Relaxed structures: MgCu2SnSe4

In MgCu2SnSe4, a fraction x of the Cu atoms was replaced by Li. Every composition used one cell of 8 atoms with 2 of these sites, and the atoms and the lattice relaxed.

MgCu2SnSe4 (I-4), relaxed in PBEsol+D3(BJ) (VASP):
{"group": "I-4", "cell": {"a": 5.659, "c": 11.42}, "sites": [["Cu", "2a", 0, 0, 0], ["Cu", "2d", 0, 0.5, 0.75], ["Mg", "2b", 0, 0, 0.5], ["Se", "8g", 0.2217, 0.2517, 0.8767], ["Sn", "2c", 0, 0.5, 0.25]]}

MgCu2SnSe4 (I-4), relaxed in MS1 (VASP):
{"group": "I-4", "cell": {"a": 5.762, "c": 11.605}, "sites": [["Cu", "2a", 0, 0, 0], ["Cu", "2d", 0, 0.5, 0.75], ["Mg", "2b", 0, 0, 0.5], ["Se", "8g", 0.2245, 0.2505, 0.8762], ["Sn", "2c", 0, 0.5, 0.25]]}

MgCu2SnSe4 (I-4), relaxed in r2SCAN50 (our DFT code):
{"group": "I-4", "cell": {"a": 5.76, "c": 11.556}, "sites": [["Cu", "2a", 0, 0, 0], ["Cu", "2d", 0, 0.5, 0.75], ["Mg", "2b", 0, 0, 0.5], ["Se", "8g", 0.2396, 0.2458, 0.8745], ["Sn", "2c", 0, 0.5, 0.25]]}

MgLiCuSnSe4 (I-4), relaxed in PBEsol (our DFT code):
{"group": "I-4", "cell": {"a": 5.758, "c": 11.711}, "sites": [["Cu", "2d", 0, 0.5, 0.75], ["Li", "2a", 0, 0, 0], ["Mg", "2b", 0, 0, 0.5], ["Se", "8g", 0.232, 0.2568, 0.8722], ["Sn", "2c", 0, 0.5, 0.25]]}

MgLiCuSnSe4 (I-4), relaxed in PBEsol+D3(BJ) (VASP):
{"group": "I-4", "cell": {"a": 5.692, "c": 11.54}, "sites": [["Cu", "2d", 0, 0.5, 0.75], ["Li", "2a", 0, 0, 0], ["Mg", "2b", 0, 0, 0.5], ["Se", "8g", 0.2298, 0.2555, 0.8736], ["Sn", "2c", 0, 0.5, 0.25]]}

MgLiCuSnSe4 (I-4), relaxed in MS1 (VASP):
{"group": "I-4", "cell": {"a": 5.821, "c": 11.714}, "sites": [["Cu", "2d", 0, 0.5, 0.75], ["Li", "2a", 0, 0, 0], ["Mg", "2b", 0, 0, 0.5], ["Se", "8g", 0.2352, 0.2563, 0.8724], ["Sn", "2c", 0, 0.5, 0.25]]}

MgLiCuSnSe4 (I-4), relaxed in HSE06 (our DFT code):
{"group": "I-4", "cell": {"a": 5.824, "c": 11.743}, "sites": [["Cu", "2d", 0, 0.5, 0.75], ["Li", "2a", 0, 0, 0], ["Mg", "2b", 0, 0, 0.5], ["Se", "8g", 0.2407, 0.2518, 0.8726], ["Sn", "2c", 0, 0.5, 0.25]]}

MgLiCuSnSe4 (I-4), relaxed in r2SCAN50 (our DFT code):
{"group": "I-4", "cell": {"a": 5.794, "c": 11.645}, "sites": [["Cu", "2d", 0, 0.5, 0.75], ["Li", "2a", 0, 0, 0], ["Mg", "2b", 0, 0, 0.5], ["Se", "8g", 0.2449, 0.2484, 0.8727], ["Sn", "2c", 0, 0.5, 0.25]]}

MgLi2SnSe4 (I-4), relaxed in PBEsol+D3(BJ) (VASP):
{"group": "I-4", "cell": {"a": 5.84, "c": 11.377}, "sites": [["Li", "2a", 0, 0, 0], ["Li", "2d", 0, 0.5, 0.75], ["Mg", "2b", 0, 0, 0.5], ["Se", "8g", 0.2423, 0.2458, 0.8766], ["Sn", "2c", 0, 0.5, 0.25]]}

MgLi2SnSe4 (I-4), relaxed in r2SCAN50 (our DFT code):
{"group": "I-4", "cell": {"a": 5.932, "c": 11.466}, "sites": [["Li", "2a", 0, 0, 0], ["Li", "2d", 0, 0.5, 0.75], ["Mg", "2b", 0, 0, 0.5], ["Se", "8g", 0.2425, 0.7466, 0.125], ["Sn", "2c", 0, 0.5, 0.25]]}
